Relaxed structures: NbSe2

In NbSe2, a fraction x of the Se atoms was replaced by S. Every composition used one cell of 12 atoms with 8 of these sites, and the atoms and the lattice relaxed.

Nb4Se3S5 (Cm), relaxed in BEEF-vdW (VASP):
{"group": "Cm", "cell": {"a": 11.863, "b": 6.851, "c": 6.474, "beta": 90.92}, "sites": [["Nb", "2a", 0.0003, 0.5, 0.0029], ["Nb", "2a", 0.498, 0.5, 0.003], ["Nb", "4b", 0.2513, 0.253, 0.0026], ["S", "2a", 0.3352, 0.5, 0.2397], ["S", "4b", 0.0854, 0.2494, 0.2349], ["S", "4b", 0.415, 0.2495, 0.7684], ["Se", "2a", 0.1639, 0.5, 0.7351], ["Se", "2a", 0.1641, 0, 0.7393], ["Se", "2a", 0.3353, 0, 0.2682]]}

Nb2SeS3 (P-3m1), relaxed in r2SCAN+D3(BJ) (our DFT code):
{"group": "P-3m1", "cell": {"a": 6.793, "c": 6.013}, "sites": [["Nb", "1a", 0, 0, 0], ["Nb", "3e", 0, 0.5, 0], ["S", "6i", 0.1665, 0.3331, 0.2507], ["Se", "2d", "1/3", "2/3", 0.7171]]}

Nb2SeS3 (P-3m1), relaxed in rVV10 (our DFT code):
{"group": "P-3m1", "cell": {"a": 6.874, "c": 6.063}, "sites": [["Nb", "1a", 0, 0, 0], ["Nb", "3e", 0, 0.5, 0], ["S", "6i", 0.1665, 0.333, 0.7476], ["Se", "2d", "1/3", "2/3", 0.2867]]}

Nb2SeS3 (P-3m1), relaxed in r2SCAN+rVV10 (our DFT code):
{"group": "P-3m1", "cell": {"a": 6.804, "c": 6.052}, "sites": [["Nb", "1a", 0, 0, 0], ["Nb", "3e", 0, 0.5, 0], ["S", "6i", 0.1666, 0.3331, 0.2494], ["Se", "2d", "1/3", "2/3", 0.7186]]}
